Crystal record: NaAgP4Bi2Se12 (P1)

NaAgP4Bi2Se12 was modelled from KP2BiSe6 (P21) by replacing K by Na, then replacing 50% of the Na by Ag in an ordered pattern.

How was it computed?
We optimised the atoms and lattice with plane-wave PBE in GPAW. We then ran the hybrid HSE06+D3(BJ) (VASP) on the result.

Computing times, on virtual CPUs of a shared server
Method | k-points | One run
PBE (GPAW) | 3×3×2 | 5.7 min on 2 CPUs
r2SCAN+rVV10 (VASP) | 3×3×2 | not given
HSE06+D3(BJ) (VASP) | 2×2×1 | not given
One run is the wall time to compute the 20-atom cell from scratch, at fixed geometry with those k-points, plus any analysis of its bands, orbitals and charges, which differs between methods.

An atom moved by 2.2 Å as the cell relaxed, so its bonds may not be those that it was built with. The HSE06+D3(BJ) k-mesh misses a band edge, which was reached by a step of 0.22 eV along the PBE bands. Spin-orbit coupling is left out of the properties listed below, though the crystal holds Bi. The formation energy's elemental references include orthorhombic P.

Where are the atoms?
The crystal is triclinic (P1). Its primitive cell in extended XYZ format, in Å:
20
Lattice="-7.0996 -0.0815 0.0761 -0.0876 -7.7103 0.1722 0.3457 -0.2246 10.2942" pbc="T T T"
P -4.46 -2.176 8.45
P -2.078 -5.724 1.919
P -1.281 -7.386 3.27
P -5.476 -3.86 7.259
Ag -6.72 -0.813 6.17
Na -2.129 -3.519 5.101
Se -4.396 -2.891 0.187
Se -0.949 -6.482 5.227
Se -6.155 -0.707 8.727
Se -2.751 -1.27 2.96
Se -3.866 -4.906 2.839
Se -4.005 -5.516 7.296
Se -0.07 -4.47 8.471
Se -6.507 -0.573 2.112
Se -5.979 -3.112 5.261
Se -2.097 -6.969 10.237
Se -0.324 -4.31 1.87
Se -2.715 -1.427 7.413
Bi -5.001 -5.807 9.993
Bi -1.384 -1.871 0.522

What does the calculation predict?
Property | Method and value
Band gap (eV) | PBE gives 1.71, HSE06+D3(BJ) gives 2.48
Formation energy (eV/atom) | PBE gives −0.261
Volume per atom (Å³) | PBE gives 28.17

In PBE the gap is nearly direct; the valence edge is mainly Se p; the conduction edge is mainly Se p and Bi p. Local-orbital LDA in the program CP2K has no result, as its relaxation didn't settle in 14 steps.

What is known of its stability?
At 0 K, the machine-learned potential PET-OMat-S finds no imaginary vibration in a supercell of 80 atoms.